Crystal record: Y4Sc2WO12 (P1)

Y4Sc2WO12 was built from Sc6WO12 (R-3) by replacing 66.7% of the Sc by Y in an ordered pattern.

The geometry is from HSE06 (420 eV cutoff). Values from r2SCAN and the machine-learned potential PET-MAD-S 1.6 follow a separate relaxation.

Computing times, on virtual CPUs of a shared AMD EPYC server
Method | k-points | One run
HSE06 | 3×3×3 | 85 s on 2 CPUs
r2SCAN | 4×4×4 | 2.9 min on 1 CPU
r2SCAN+rVV10 | 4×4×4 | 89 s on 1 CPU
HISS | 3×3×3 | 1.9 min on 2 CPUs
PET-MAD-S 1.6 | n/a | under 1 s on 1 CPU
One run is the wall time to compute the 19-atom cell from scratch, at fixed geometry with those k-points, plus any analysis of its bands, orbitals and charges, which differs between methods. Semilocal runs correct the energies, forces and stresses of HSE06 and HISS for a coarse k-mesh, and a single run's time leaves them out.

Spin-orbit coupling is left out of the properties listed below, though the crystal holds W. The HSE06 k-mesh is coarse, which can put its gap about 0.05 eV off.

Triclinic, P1 (No. 1), with a = 6.269 Å, b = 6.299 Å, c = 6.395 Å, α = 98.4°, β = 99.3°, γ = 98.7°
O (0.967, 0.087, 0.293), (0.034, 0.904, 0.711), (0.075, 0.294, 0.952), (0.930, 0.701, 0.046), (0.305, 0.979, 0.084), (0.705, 0.027, 0.909), (0.401, 0.562, 0.819), (0.589, 0.417, 0.186), (0.569, 0.840, 0.402), (0.417, 0.185, 0.578), (0.829, 0.390, 0.569), (0.180, 0.578, 0.431)
Sc (0.149, 0.330, 0.601), (0.602, 0.155, 0.338)
Y (0.855, 0.685, 0.393), (0.309, 0.614, 0.138), (0.691, 0.385, 0.863), (0.387, 0.860, 0.684)
W (0.005, 0.006, 0.005)

Band gap (eV): HSE06 gives 4.87, r2SCAN gives 3.68
Formation energy (eV/atom): HSE06 gives −3.450, r2SCAN gives −3.606
Volume per atom (Å³): HSE06 gives 12.77, r2SCAN gives 12.82, PET-MAD-S 1.6 gives 12.82
Bulk modulus (GPa): PET-MAD-S 1.6 gives 150

In HSE06 the gap is nearly direct.

At 0 K, HSE06 finds no imaginary vibration at the zone centre. Its HSE06 energy of mixing from Sc6WO12 and Y6WO12 in the R-3 structure is +11 meV/atom.